Relaxed structures: KH

One point defect at a time was put into KH: H vacancy; K interstitial; Cu interstitial. The perfect cell has 32 atoms. Its lattice was held, and the atoms relaxed.

KH (Fm-3m), relaxed in r2SCAN (VASP):
{"group": "Fm-3m", "cell": {"a": 5.654}, "sites": [["H", "4b", 0, 0, 0.5], ["K", "4a", 0, 0, 0]]}

A neutral H vacancy in KH (Fm-3m), 32-atom cell, spin-polarized, relaxed in r2SCAN (VASP):
{"group": "Im-3m", "cell": {"a": 11.307}, "sites": [["H", "6b", 0, 0, 0.5], ["H", "24h", 0, 0.2516, 0.2516], ["K", "8c", 0.25, 0.25, 0.25], ["K", "12d", 0, 0.25, 0.5], ["K", "12e", 0, 0, 0.258]]}

A neutral H vacancy in KH (Fm-3m), 32-atom cell, spin-polarized, relaxed in PBEsol (Quantum ESPRESSO):
{"group": "Im-3m", "cell": {"a": 11.152}, "sites": [["H", "6b", 0, 0, 0.5], ["H", "24h", 0, 0.2515, 0.2515], ["K", "8c", 0.25, 0.25, 0.25], ["K", "12d", 0, 0.25, 0.5], ["K", "12e", 0, 0, 0.2583]]}

A neutral K interstitial in KH (Fm-3m), 32-atom cell, spin-polarized, relaxed in r2SCAN (VASP):
{"group": "I-43m", "cell": {"a": 11.307}, "sites": [["H", "8c", 0.1274, 0.1274, 0.1274], ["H", "24g", 0.1179, 0.3713, 0.3713], ["K", "2a", 0, 0, 0], ["K", "8c", 0.1544, 0.1544, 0.8456], ["K", "24g", 0.1201, 0.1201, 0.3762]]}

A neutral K interstitial in KH (Fm-3m), 32-atom cell, spin-polarized, relaxed in PBEsol (Quantum ESPRESSO):
{"group": "I-43m", "cell": {"a": 11.152}, "sites": [["H", "8c", 0.1277, 0.1277, 0.1277], ["H", "24g", 0.1175, 0.371, 0.371], ["K", "2a", 0, 0, 0], ["K", "8c", 0.1551, 0.1551, 0.8449], ["K", "24g", 0.1198, 0.1198, 0.376]]}

A neutral Cu interstitial in KH (Fm-3m), 32-atom cell, relaxed in r2SCAN (VASP):
{"group": "I-43m", "cell": {"a": 11.307}, "sites": [["Cu", "2a", 0, 0, 0], ["H", "8c", 0.0867, 0.0867, 0.0867], ["H", "24g", 0.1143, 0.3684, 0.3684], ["K", "8c", 0.1481, 0.1481, 0.8519], ["K", "24g", 0.1182, 0.1182, 0.3732]]}

A neutral Cu interstitial in KH (Fm-3m), 32-atom cell, relaxed in PBEsol (Quantum ESPRESSO):
{"group": "I-43m", "cell": {"a": 11.152}, "sites": [["Cu", "2a", 0, 0, 0], ["H", "8c", 0.0872, 0.0872, 0.0872], ["H", "24g", 0.1137, 0.3681, 0.3681], ["K", "8c", 0.1491, 0.1491, 0.8509], ["K", "24g", 0.1179, 0.1179, 0.3729]]}
